Relaxed structures: Sn3Ge5

One point defect at a time was put into Sn3Ge5: Ge vacancy (site 1 of 3); Ge vacancy (site 3 of 3); Sn vacancy (site 2 of 3). The perfect cell has 32 atoms. Its lattice was held, and the atoms relaxed.

Sn3Ge5 (Pmm2), relaxed in r2SCAN:
{"group": "Pmm2", "cell": {"a": 4.237, "b": 8.515, "c": 6.047}, "sites": [["Ge", "1a", 0, 0, 0.0194], ["Ge", "2g", 0, 0.2372, 0.2574], ["Ge", "2h", 0.5, 0.2413, 0.4838], ["Sn", "1b", 0, 0.5, 0.0171], ["Sn", "1c", 0.5, 0, 0.7594], ["Sn", "1d", 0.5, 0.5, 0.7215]]}

Sn3Ge5 (Pmm2), relaxed in PBEsol:
{"group": "Pmm2", "cell": {"a": 4.219, "b": 8.512, "c": 6.042}, "sites": [["Ge", "1a", 0, 0, 0.0195], ["Ge", "2g", 0, 0.2373, 0.2574], ["Ge", "2h", 0.5, 0.2412, 0.4839], ["Sn", "1b", 0, 0.5, 0.0181], ["Sn", "1c", 0.5, 0, 0.7591], ["Sn", "1d", 0.5, 0.5, 0.721]]}

A neutral Ge vacancy (site 1 of 3) in Sn3Ge5 (Pmm2), 32-atom cell, relaxed in r2SCAN:
{"group": "Fmm2", "cell": {"a": 16.95, "b": 17.03, "c": 12.095}, "sites": [["Ge", "4a", 0, 0, 0.4938], ["Ge", "8c", 0, 0.1011, 0.8798], ["Ge", "8c", 0, 0.1198, 0.3747], ["Ge", "8d", 0.2373, 0, 0.9918], ["Ge", "16e", 0.1227, 0.1201, 0.7587], ["Ge", "16e", 0.1233, 0.1178, 0.2585], ["Ge", "16e", 0.2481, 0.1173, 0.8693], ["Sn", "8b", 0.25, 0.25, 0.4898], ["Sn", "8c", 0, 0.2423, 0.9849], ["Sn", "8d", 0.0974, 0, 0.1127], ["Sn", "8d", 0.1313, 0, 0.6194], ["Sn", "16e", 0.1229, 0.2485, 0.1409]]}

A neutral Ge vacancy (site 1 of 3) in Sn3Ge5 (Pmm2), 32-atom cell, relaxed in PBEsol:
{"group": "Fmm2", "cell": {"a": 16.877, "b": 17.024, "c": 12.084}, "sites": [["Ge", "4a", 0, 0, 0.4939], ["Ge", "8c", 0, 0.097, 0.8885], ["Ge", "8c", 0, 0.1188, 0.3723], ["Ge", "8d", 0.2394, 0, 0.9923], ["Ge", "16e", 0.1214, 0.1193, 0.7622], ["Ge", "16e", 0.1232, 0.1157, 0.2551], ["Ge", "16e", 0.2491, 0.117, 0.869], ["Sn", "8b", 0.25, 0.25, 0.4899], ["Sn", "8c", 0, 0.2429, 0.9823], ["Sn", "8d", 0.0963, 0, 0.1031], ["Sn", "8d", 0.1302, 0, 0.6212], ["Sn", "16e", 0.1218, 0.2493, 0.1428]]}

A neutral Ge vacancy (site 3 of 3) in Sn3Ge5 (Pmm2), 32-atom cell, relaxed in r2SCAN:
31
Lattice="-8.4749 0 -6.0473 8.4749 0 -6.0473 0 -8.5151 -6.0473" pbc="T T T"
Ge -2.083 -6.516 -14.945
Ge 2.083 -6.516 -14.945
Ge -4.213 -6.546 -13.637
Ge 4.213 -6.546 -13.637
Ge 0 -6.313 -13.486
Sn 0 -2.452 -13.416
Ge 0 -8.473 -12.181
Sn -3.948 -4.338 -12.144
Sn 3.948 -4.338 -12.144
Ge 0 -0.093 -12.116
Sn -2.119 -0.078 -10.566
Sn 2.119 -0.078 -10.566
Sn -1.546 -4.324 -10.483
Sn 1.546 -4.324 -10.483
Sn -6.195 -4.353 -10.411
Sn 6.195 -4.353 -10.411
Ge -6.291 -2.156 -8.955
Ge 6.291 -2.156 -8.955
Ge -2.084 -6.479 -8.928
Ge 2.084 -6.479 -8.928
Ge -2.059 -2.173 -8.929
Ge 2.059 -2.173 -8.929
Ge -4.217 -2.124 -7.59
Ge 4.217 -2.124 -7.59
Ge 0 -6.59 -7.528
Ge 0 -2.034 -7.521
Sn 0 -4.312 -6.07
Ge -4.24 -0.073 -6.14
Ge 4.24 -0.073 -6.14
Sn -2.108 -0.044 -4.543
Sn 2.108 -0.044 -4.543

A neutral Ge vacancy (site 3 of 3) in Sn3Ge5 (Pmm2), 32-atom cell, relaxed in PBEsol:
31
Lattice="-8.4385 0 -6.042 8.4385 0 -6.042 0 -8.5118 -6.042" pbc="T T T"
Ge -2.052 -6.509 -14.911
Ge 2.052 -6.509 -14.911
Ge -4.197 -6.546 -13.632
Ge 4.197 -6.546 -13.632
Ge 0 -6.235 -13.405
Sn 0 -2.536 -13.332
Ge 0 -8.46 -12.187
Sn -3.944 -4.335 -12.144
Sn 3.944 -4.335 -12.144
Ge 0 -0.106 -12.132
Sn -2.099 -0.07 -10.552
Sn 2.099 -0.07 -10.552
Sn -1.529 -4.325 -10.522
Sn 1.529 -4.325 -10.522
Sn -6.17 -4.351 -10.388
Sn 6.17 -4.351 -10.388
Ge -2.078 -6.465 -8.937
Ge 2.078 -6.465 -8.937
Ge -6.291 -2.156 -8.925
Ge -2.051 -2.186 -8.941
Ge 2.051 -2.186 -8.941
Ge 6.291 -2.156 -8.925
Ge -4.198 -2.12 -7.59
Ge 4.198 -2.12 -7.59
Ge 0 -6.582 -7.533
Ge 0 -2.034 -7.523
Sn 0 -4.308 -6.07
Ge -4.222 -0.073 -6.129
Ge 4.222 -0.073 -6.129
Sn -2.089 -0.051 -4.533
Sn 2.089 -0.051 -4.533

A neutral Sn vacancy (site 2 of 3) in Sn3Ge5 (Pmm2), 32-atom cell, relaxed in r2SCAN:
{"group": "Fmm2", "cell": {"a": 16.95, "b": 17.03, "c": 12.095}, "sites": [["Ge", "8b", 0.25, 0.25, 0.239], ["Ge", "8c", 0, 0.1202, 0.1313], ["Ge", "8c", 0, 0.1332, 0.6232], ["Ge", "8c", 0, 0.2455, 0.2391], ["Ge", "16e", 0.1227, 0.1288, 0.0103], ["Ge", "16e", 0.1228, 0.1262, 0.5074], ["Ge", "16e", 0.2487, 0.1299, 0.1189], ["Sn", "4a", 0, 0, 0.744], ["Sn", "8d", 0.0913, 0, 0.3785], ["Sn", "8d", 0.1329, 0, 0.8878], ["Sn", "8d", 0.2339, 0, 0.2435], ["Sn", "16e", 0.1242, 0.2489, 0.3709]]}

A neutral Sn vacancy (site 2 of 3) in Sn3Ge5 (Pmm2), 32-atom cell, relaxed in PBEsol:
{"group": "Fmm2", "cell": {"a": 16.877, "b": 17.024, "c": 12.084}, "sites": [["Ge", "8b", 0.25, 0.25, 0.2394], ["Ge", "8c", 0, 0.1157, 0.137], ["Ge", "8c", 0, 0.133, 0.6225], ["Ge", "8c", 0, 0.245, 0.2376], ["Ge", "16e", 0.1214, 0.1286, 0.0119], ["Ge", "16e", 0.1229, 0.1255, 0.506], ["Ge", "16e", 0.2489, 0.1301, 0.1183], ["Sn", "4a", 0, 0, 0.7438], ["Sn", "8d", 0.0906, 0, 0.3745], ["Sn", "8d", 0.133, 0, 0.8889], ["Sn", "8d", 0.2346, 0, 0.2424], ["Sn", "16e", 0.1236, 0.2494, 0.3715]]}
